Relaxed structures: AgSbSe3

One point defect at a time was put into AgSbSe3: Se-on-Ag antisite; Sb vacancy. The perfect cell has 30 atoms. Its lattice was held, and the atoms relaxed.

AgSbSe3 (C2/m), relaxed in LDA (CP2K):
{"group": "C2/m", "cell": {"a": 14.42, "b": 3.907, "c": 9.85, "beta": 111.29}, "sites": [["Ag", "4i", 0.1327, 0, 0.3983], ["Sb", "4i", 0.1968, 0.5, 0.821], ["Se", "4i", 0.012, 0.5, 0.3888], ["Se", "4i", 0.1239, 0, 0.9558], ["Se", "4i", 0.233, 0.5, 0.3278]]}

A neutral Se-on-Ag antisite in AgSbSe3 (C2/m), 30-atom cell, relaxed in r2SCAN (our DFT code):
30
Lattice="-7.4178 -5.9155 0.034 -7.4178 5.9155 0.034 3.6291 0 -9.418" pbc="T T T"
Se 1.569 0.092 -8.954
Se -5.98 -1.972 -8.927
Se -5.849 1.88 -8.92
Sb 0.14 -1.972 -7.739
Sb -7.505 -0.03 -7.715
Sb -0.088 2.002 -7.749
Se -9.021 -1.972 -6.301
Se -1.535 -0.068 -6.314
Se -8.953 2.04 -6.28
Se -3.286 -1.972 -6.138
Se -5.116 -3.913 -5.724
Se -5.116 -0.03 -5.724
Se -4.988 3.944 -5.685
Ag -10.698 0.073 -5.56
Ag -3.281 1.899 -5.594
Ag -0.51 0.022 -3.768
Ag -7.944 -1.972 -3.689
Ag -7.928 1.95 -3.734
Se -6.155 3.944 -3.676
Se -6.121 -3.902 -3.627
Se -6.121 -0.042 -3.627
Se -9.678 -0.019 -2.976
Se -2.26 1.991 -3.01
Se -2.072 -1.972 -2.703
Sb -11.307 -1.972 -1.661
Sb -3.714 -0.032 -1.654
Sb -11.132 2.003 -1.62
Se -5.262 -1.972 -0.386
Se -12.802 0.013 -0.38
Se -5.384 1.959 -0.414

A neutral Se-on-Ag antisite in AgSbSe3 (C2/m), 30-atom cell, relaxed in PBEsol (our DFT code):
30
Lattice="-7.2969 -5.8718 0.0504 -7.2969 5.8718 0.0504 3.5915 0 -9.2736" pbc="T T T"
Se -5.803 -1.957 -8.769
Se 1.6 0.097 -8.806
Se -5.697 1.86 -8.756
Sb 0.173 -1.957 -7.604
Sb -7.329 -0.022 -7.567
Sb -0.033 1.98 -7.618
Se -8.896 -1.957 -6.173
Se -1.481 -0.053 -6.185
Se -8.778 2.01 -6.134
Se -3.217 -1.957 -6
Se -5.005 -3.893 -5.639
Se -5.005 -0.021 -5.639
Se -4.866 3.915 -5.598
Ag -10.51 0.076 -5.455
Ag -3.213 1.881 -5.505
Ag -0.498 0.018 -3.663
Ag -7.818 -1.957 -3.643
Ag -7.795 1.94 -3.612
Se -6.09 3.915 -3.599
Se -6.057 -3.884 -3.538
Se -6.057 -0.031 -3.538
Se -2.202 1.968 -2.985
Se -9.499 -0.01 -2.934
Se -1.946 -1.957 -2.615
Sb -11.123 -1.957 -1.62
Sb -3.7 -0.024 -1.628
Sb -10.997 1.981 -1.578
Se -5.235 -1.957 -0.378
Se -12.628 0.029 -0.381
Se -5.331 1.928 -0.432

A neutral Se-on-Ag antisite in AgSbSe3 (C2/m), 30-atom cell, relaxed in LDA (CP2K):
30
Lattice="-7.2099 -5.8608 0.0358 -7.2099 5.8608 0.0358 3.5307 0 -9.1955" pbc="T T T"
Se 1.609 0.087 -8.766
Se -5.704 -1.954 -8.739
Se -5.601 1.867 -8.73
Sb -0.006 1.973 -7.558
Sb 0.198 -1.954 -7.542
Sb -7.215 -0.02 -7.523
Se -8.757 -1.954 -6.122
Se -1.442 -0.048 -6.129
Se -8.652 2.002 -6.093
Se -3.191 -1.954 -5.985
Se -4.941 -3.886 -5.607
Se -4.941 -0.021 -5.607
Se -4.812 3.907 -5.573
Ag -3.175 1.883 -5.48
Ag -10.385 0.071 -5.444
Ag -7.74 -1.954 -3.609
Ag -0.503 0.017 -3.62
Ag -7.713 1.936 -3.584
Se -6.035 3.907 -3.566
Se -6.001 -3.876 -3.501
Se -6.001 -0.031 -3.501
Se -2.209 1.958 -2.982
Se -9.418 -0.004 -2.946
Se -2.032 -1.954 -2.712
Sb -11.022 -1.954 -1.618
Sb -3.701 -0.024 -1.614
Sb -10.911 1.978 -1.578
Se -5.215 -1.954 -0.355
Se -12.516 0.024 -0.369
Se -5.306 1.93 -0.405

A neutral Sb vacancy in AgSbSe3 (C2/m), 30-atom cell, relaxed in r2SCAN (our DFT code):
29
Lattice="-7.4178 -5.9155 0.034 -7.4178 5.9155 0.034 3.6291 0 -9.418" pbc="T T T"
Se -5.941 -1.972 -8.886
Se 1.533 0.052 -8.88
Se -5.885 1.92 -8.846
Sb -7.42 0.132 -7.708
Sb -0.002 1.84 -7.742
Se -9.018 -1.972 -6.333
Se -1.633 0.086 -6.317
Se -9.051 1.886 -6.283
Ag -3.275 -1.972 -5.769
Se -5.064 -3.973 -5.733
Ag -10.689 -0.019 -5.691
Se -5.064 0.029 -5.733
Ag -3.271 1.99 -5.725
Se -5.005 3.944 -5.711
Ag -0.534 0.013 -3.817
Ag -7.951 1.959 -3.783
Se -6.147 -3.944 -3.689
Ag -7.957 -1.972 -3.683
Se -6.147 0 -3.689
Se -6.081 3.944 -3.68
Se -2.215 -1.972 -3.048
Se -9.684 -0.064 -2.966
Se -2.267 2.035 -3
Sb -11.138 -1.972 -1.611
Sb -3.723 -0.096 -1.491
Sb -11.141 2.068 -1.457
Se -5.305 -1.972 -0.528
Se -12.733 0.077 -0.352
Se -5.315 1.895 -0.386

A neutral Sb vacancy in AgSbSe3 (C2/m), 30-atom cell, relaxed in PBEsol (our DFT code):
29
Lattice="-7.2969 -5.8718 0.0504 -7.2969 5.8718 0.0504 3.5915 0 -9.2736" pbc="T T T"
Se -5.783 -1.957 -8.713
Se 1.574 0.031 -8.705
Se -5.723 1.926 -8.655
Sb -7.258 0.114 -7.555
Sb 0.039 1.844 -7.606
Se -8.87 -1.957 -6.184
Se -1.628 0.054 -6.226
Se -8.925 1.903 -6.176
Ag -3.238 -1.957 -5.652
Se -4.892 3.915 -5.654
Se -4.944 -3.946 -5.622
Se -4.944 0.031 -5.622
Ag -3.201 1.971 -5.599
Ag -10.498 -0.014 -5.549
Ag -0.517 0.018 -3.765
Ag -7.814 1.94 -3.714
Se -6.065 -3.918 -3.573
Ag -7.812 -1.957 -3.603
Se -6.065 0.003 -3.573
Se -6.031 3.915 -3.632
Se -2.155 -1.957 -3.041
Se -2.185 1.994 -2.974
Se -9.482 -0.036 -2.924
Sb -10.997 -1.957 -1.561
Sb -3.654 -0.091 -1.47
Sb -10.951 2.048 -1.419
Se -5.244 -1.957 -0.489
Se -5.26 1.902 -0.397
Se -12.557 0.055 -0.347

A neutral Sb vacancy in AgSbSe3 (C2/m), 30-atom cell, relaxed in LDA (CP2K):
29
Lattice="-7.2099 -5.8608 0.0358 -7.2099 5.8608 0.0358 3.5307 0 -9.1955" pbc="T T T"
Se -5.683 -1.954 -8.694
Se 1.59 0.036 -8.667
Se -5.62 1.918 -8.631
Sb -7.135 0.102 -7.507
Sb 0.075 1.852 -7.542
Se -1.591 0.05 -6.183
Se -8.739 -1.954 -6.141
Se -8.801 1.904 -6.147
Se -4.88 3.907 -5.684
Se -4.885 -3.931 -5.578
Ag -3.193 -1.954 -5.599
Se -4.885 0.024 -5.578
Ag -3.177 1.975 -5.575
Ag -10.387 -0.022 -5.539
Ag -0.522 0.018 -3.732
Ag -7.731 1.936 -3.696
Ag -7.74 -1.954 -3.593
Se -5.976 3.907 -3.631
Se -6.011 -3.905 -3.527
Se -6.011 -0.003 -3.527
Se -2.159 -1.954 -3.029
Se -9.415 -0.027 -2.956
Se -2.205 1.981 -2.992
Sb -10.908 -1.954 -1.579
Sb -3.647 -0.093 -1.456
Sb -10.857 2.047 -1.42
Se -5.21 -1.954 -0.419
Se -5.225 1.906 -0.37
Se -12.435 0.047 -0.335
